Relaxed structures: WMoRh2

One point defect at a time was put into WMoRh2: Rh-on-Mo antisite; W-on-Rh antisite (site 2 of 2); W vacancy. The perfect cell has 32 atoms. Its lattice was held, and the atoms relaxed.

WMoRh2 (Pmm2), relaxed in r2SCAN+rVV10+SOC:
{"group": "Pmm2", "cell": {"a": 2.732, "b": 4.403, "c": 4.799}, "sites": [["Mo", "1b", 0, 0.5, 0.343], ["Rh", "1c", 0.5, 0, 0.4961], ["Rh", "1d", 0.5, 0.5, 0.8442], ["W", "1a", 0, 0, 0.9989]]}

A neutral Rh-on-Mo antisite in WMoRh2 (Pmm2), 32-atom cell, relaxed in r2SCAN:
{"group": "Imm2", "cell": {"a": 8.83, "b": 10.955, "c": 9.625}, "sites": [["Mo", "2a", 0, 0, 0.0799], ["Mo", "2a", 0, 0, 0.5792], ["Mo", "2b", 0, 0.5, 0.579], ["Mo", "4d", 0, 0.2487, 0.0774], ["Mo", "4d", 0, 0.2502, 0.5783], ["Rh", "2b", 0, 0.5, 0.0798], ["Rh", "4d", 0, 0.1243, 0.8285], ["Rh", "4d", 0, 0.1252, 0.3291], ["Rh", "4d", 0, 0.3755, 0.8298], ["Rh", "4d", 0, 0.3761, 0.328], ["Rh", "8e", 0.2487, 0.376, 0.0023], ["Rh", "8e", 0.2497, 0.1244, 0.0017], ["W", "4c", 0.2481, 0, 0.2494], ["W", "4c", 0.2493, 0.5, 0.2469], ["W", "8e", 0.2489, 0.2512, 0.7507]]}

A neutral Rh-on-Mo antisite in WMoRh2 (Pmm2), 32-atom cell, relaxed in PBEsol:
{"group": "Imm2", "cell": {"a": 8.791, "b": 10.91, "c": 9.57}, "sites": [["Mo", "2a", 0, 0, 0.0795], ["Mo", "2a", 0, 0, 0.5788], ["Mo", "2b", 0, 0.5, 0.5788], ["Mo", "4d", 0, 0.2489, 0.0774], ["Mo", "4d", 0, 0.2501, 0.5782], ["Rh", "2b", 0, 0.5, 0.0796], ["Rh", "4d", 0, 0.1243, 0.8285], ["Rh", "4d", 0, 0.1252, 0.329], ["Rh", "4d", 0, 0.3755, 0.8299], ["Rh", "4d", 0, 0.376, 0.3282], ["Rh", "8e", 0.2489, 0.3759, 0.0022], ["Rh", "8e", 0.2497, 0.1245, 0.0016], ["W", "4c", 0.2483, 0, 0.2496], ["W", "4c", 0.2492, 0.5, 0.2472], ["W", "8e", 0.249, 0.2511, 0.7508]]}

A neutral Rh-on-Mo antisite in WMoRh2 (Pmm2), 32-atom cell, relaxed in r2SCAN+rVV10+SOC:
{"group": "Imm2", "cell": {"a": 8.807, "b": 10.929, "c": 9.597}, "sites": [["Mo", "2a", 0, 0, 0.0798], ["Mo", "2a", 0, 0, 0.5791], ["Mo", "2b", 0, 0.5, 0.5789], ["Mo", "4d", 0, 0.2487, 0.0773], ["Mo", "4d", 0, 0.2502, 0.5783], ["Rh", "2b", 0, 0.5, 0.0797], ["Rh", "4d", 0, 0.1243, 0.8285], ["Rh", "4d", 0, 0.1252, 0.3292], ["Rh", "4d", 0, 0.3756, 0.8299], ["Rh", "4d", 0, 0.3761, 0.328], ["Rh", "8e", 0.2487, 0.376, 0.0022], ["Rh", "8e", 0.2497, 0.1244, 0.0015], ["W", "4c", 0.2482, 0, 0.2495], ["W", "4c", 0.2492, 0.5, 0.2471], ["W", "8e", 0.249, 0.2511, 0.7509]]}

A neutral W-on-Rh antisite (site 2 of 2) in WMoRh2 (Pmm2), 32-atom cell, relaxed in r2SCAN:
{"group": "Imm2", "cell": {"a": 8.83, "b": 10.955, "c": 9.625}, "sites": [["Mo", "4d", 0, 0.1247, 0.5796], ["Mo", "4d", 0, 0.1267, 0.0779], ["Mo", "4d", 0, 0.3742, 0.0798], ["Mo", "4d", 0, 0.3771, 0.5772], ["Rh", "2a", 0, 0, 0.3305], ["Rh", "2a", 0, 0, 0.8294], ["Rh", "2b", 0, 0.5, 0.327], ["Rh", "4c", 0.2491, 0, 0.5036], ["Rh", "4c", 0.2492, 0.5, 0.5013], ["Rh", "4d", 0, 0.2476, 0.8312], ["Rh", "4d", 0, 0.2513, 0.328], ["Rh", "8e", 0.2498, 0.2492, 0.5025], ["W", "2b", 0, 0.5, 0.8146], ["W", "8e", 0.2437, 0.1241, 0.2491], ["W", "8e", 0.2464, 0.1249, 0.7516]]}

A neutral W-on-Rh antisite (site 2 of 2) in WMoRh2 (Pmm2), 32-atom cell, relaxed in PBEsol:
{"group": "Imm2", "cell": {"a": 8.791, "b": 10.91, "c": 9.57}, "sites": [["Mo", "4d", 0, 0.1253, 0.5793], ["Mo", "4d", 0, 0.1262, 0.0777], ["Mo", "4d", 0, 0.3744, 0.0797], ["Mo", "4d", 0, 0.3767, 0.5772], ["Rh", "2a", 0, 0, 0.33], ["Rh", "2a", 0, 0, 0.8289], ["Rh", "2b", 0, 0.5, 0.3276], ["Rh", "4c", 0.2485, 0, 0.5036], ["Rh", "4c", 0.2497, 0.5, 0.5013], ["Rh", "4d", 0, 0.2476, 0.8307], ["Rh", "4d", 0, 0.2512, 0.3283], ["Rh", "8e", 0.25, 0.2492, 0.5022], ["W", "2b", 0, 0.5, 0.8178], ["W", "8e", 0.2448, 0.1241, 0.249], ["W", "8e", 0.2471, 0.1249, 0.7516]]}

A neutral W-on-Rh antisite (site 2 of 2) in WMoRh2 (Pmm2), 32-atom cell, relaxed in r2SCAN+rVV10+SOC:
{"group": "Imm2", "cell": {"a": 8.807, "b": 10.929, "c": 9.597}, "sites": [["Mo", "4d", 0, 0.1249, 0.5794], ["Mo", "4d", 0, 0.1265, 0.0777], ["Mo", "4d", 0, 0.3743, 0.0798], ["Mo", "4d", 0, 0.3769, 0.5771], ["Rh", "2a", 0, 0, 0.3304], ["Rh", "2a", 0, 0, 0.8292], ["Rh", "2b", 0, 0.5, 0.3272], ["Rh", "4c", 0.2491, 0, 0.5034], ["Rh", "4c", 0.2493, 0.5, 0.5013], ["Rh", "4d", 0, 0.2478, 0.831], ["Rh", "4d", 0, 0.2513, 0.3281], ["Rh", "8e", 0.2498, 0.2493, 0.5023], ["W", "2b", 0, 0.5, 0.8157], ["W", "8e", 0.2438, 0.1242, 0.2492], ["W", "8e", 0.2466, 0.1248, 0.7518]]}

A neutral W vacancy in WMoRh2 (Pmm2), 32-atom cell, relaxed in r2SCAN:
{"group": "Imm2", "cell": {"a": 8.83, "b": 10.955, "c": 9.625}, "sites": [["Mo", "4c", 0.2447, 0, 0.8386], ["Mo", "4c", 0.2488, 0.5, 0.8273], ["Mo", "8e", 0.2497, 0.2495, 0.3273], ["Rh", "4d", 0, 0.1246, 0.7507], ["Rh", "4d", 0, 0.1249, 0.2532], ["Rh", "4d", 0, 0.3754, 0.7502], ["Rh", "4d", 0, 0.377, 0.2519], ["Rh", "8e", 0.2454, 0.1229, 0.0748], ["Rh", "8e", 0.2484, 0.3761, 0.0781], ["W", "2a", 0, 0, 0.5014], ["W", "2b", 0, 0.5, 0.4977], ["W", "2b", 0, 0.5, 0.997], ["W", "4d", 0, 0.2479, 0.0044], ["W", "4d", 0, 0.25, 0.5006]]}

A neutral W vacancy in WMoRh2 (Pmm2), 32-atom cell, relaxed in PBEsol:
{"group": "Imm2", "cell": {"a": 8.791, "b": 10.91, "c": 9.57}, "sites": [["Mo", "4c", 0.2442, 0, 0.8377], ["Mo", "4c", 0.2494, 0.5, 0.827], ["Mo", "8e", 0.2498, 0.2496, 0.3272], ["Rh", "4d", 0, 0.1247, 0.7504], ["Rh", "4d", 0, 0.1248, 0.2529], ["Rh", "4d", 0, 0.3754, 0.7509], ["Rh", "4d", 0, 0.377, 0.2521], ["Rh", "8e", 0.2464, 0.1232, 0.0753], ["Rh", "8e", 0.2482, 0.376, 0.0781], ["W", "2a", 0, 0, 0.5014], ["W", "2b", 0, 0.5, 0.4985], ["W", "2b", 0, 0.5, 0.9973], ["W", "4d", 0, 0.2469, 0.0037], ["W", "4d", 0, 0.25, 0.5009]]}

A neutral W vacancy in WMoRh2 (Pmm2), 32-atom cell, relaxed in r2SCAN+rVV10+SOC:
{"group": "Imm2", "cell": {"a": 8.807, "b": 10.929, "c": 9.597}, "sites": [["Mo", "4c", 0.2441, 0, 0.8385], ["Mo", "4c", 0.2488, 0.5, 0.8273], ["Mo", "8e", 0.2494, 0.2495, 0.3271], ["Rh", "4d", 0, 0.1247, 0.7507], ["Rh", "4d", 0, 0.1247, 0.2528], ["Rh", "4d", 0, 0.3754, 0.7502], ["Rh", "4d", 0, 0.377, 0.2519], ["Rh", "8e", 0.2455, 0.1229, 0.0749], ["Rh", "8e", 0.2484, 0.376, 0.0782], ["W", "2a", 0, 0, 0.5016], ["W", "2b", 0, 0.5, 0.498], ["W", "2b", 0, 0.5, 0.9973], ["W", "4d", 0, 0.2472, 0.0042], ["W", "4d", 0, 0.25, 0.5009]]}
